Computed properties of CdGaGeH (P3m1)

This crystal was derived from CaGaGeH (P3m1) by replacing Ca by Cd.

We optimised the atoms and lattice with plane-wave PBE in GPAW, keeping the symmetry. For comparison we relaxed it with the machine-learned potential PET-OMat-S.

Computing times, on virtual CPUs of a shared server
Method | k-points | One run
PBE (GPAW) | 11×11×8 | 75 s on 2 CPUs
PET-OMat-S | n/a | under 1 s on 1 CPU
One run is the wall time to compute the 4-atom cell from scratch, at fixed geometry with those k-points, plus any analysis of its bands, orbitals and charges, which differs between methods.

A machine-learned potential finds that this structure, once disturbed, distorts and gains at least 67 meV per atom. The density of states is a broadened average over interpolated bands, and can be 20% or more from the value at the Fermi level itself. PBE: This metal's phonons change too much with the k-mesh or smearing to give. The Fermi velocity is from interpolated bands, which at times puts it 10 to 20% too low.

The crystal is trigonal (P3m1). Its primitive cell in extended XYZ format, in Å:
4
Lattice="4.0061 0 0 -2.003 3.4694 0 0 0 5.3804" pbc="T T T"
H 0 0 4.831
Cd 0 2.313 0.315
Ga 0 0 3.125
Ge 2.003 1.156 2.053

At 0 K, PBE finds it unstable, with imaginary vibration at the zone centre (down to 153i cm⁻¹). In PBE it is unstable against its elements.

Method | Formation energy (eV/atom) | Volume per atom (Å³) | Density of states at E_F (states/eV per atom) | Mean Fermi velocity (10⁵ m/s)
PBE | 0.268 | 18.70 | 0.25 | 9.3
PET-OMat-S | 0.252 | 18.79 | n/a | n/a

It has no band gap in PBE.